Relaxed structures: PbCdSe2

In PbCdSe2, every Se atom was replaced by S or Te. Each began in the structure of PbCdSe2, and the atoms and the lattice relaxed within its symmetry.

PbCdSe2 (R-3m), relaxed in LDA (SIESTA):
{"group": "R-3m", "cell": {"a": 4.132, "c": 20.096}, "sites": [["Cd", "3b", 0, 0, 0.5], ["Pb", "3a", 0, 0, 0], ["Se", "6c", 0, 0, 0.2408]]}

PbCdS2 (R-3m), relaxed in PBEsol (VASP):
{"group": "R-3m", "cell": {"a": 4.0, "c": 19.545}, "sites": [["Cd", "3b", 0, 0, 0.5], ["Pb", "3a", 0, 0, 0], ["S", "6c", 0, 0, 0.2411]]}

PbCdS2 (R-3m), relaxed in LDA (SIESTA):
{"group": "R-3m", "cell": {"a": 3.972, "c": 19.366}, "sites": [["Cd", "3a", 0, 0, 0], ["Pb", "3b", 0, 0, 0.5], ["S", "6c", 0, 0, 0.2596]]}

PbCdTe2 (R-3m), relaxed in LDA (SIESTA):
{"group": "R-3m", "cell": {"a": 4.373, "c": 21.325}, "sites": [["Cd", "3b", 0, 0, 0.5], ["Pb", "3a", 0, 0, 0], ["Te", "6c", 0, 0, 0.2422]]}

PbCdS2 (R-3m), held on the lattice of PbCdSe2, relaxed in PBEsol (VASP):
{"group": "R-3m", "cell": {"a": 4.156, "c": 20.257}, "sites": [["Cd", "3a", 0, 0, 0], ["Pb", "3b", 0, 0, 0.5], ["S", "6c", 0, 0, 0.2587]]}

PbCdS2 (R-3m), held on the lattice of PbCdSe2, relaxed in LDA (SIESTA):
{"group": "R-3m", "cell": {"a": 4.132, "c": 20.096}, "sites": [["Cd", "3b", 0, 0, 0.5], ["Pb", "3a", 0, 0, 0], ["S", "6c", 0, 0, 0.2404]]}
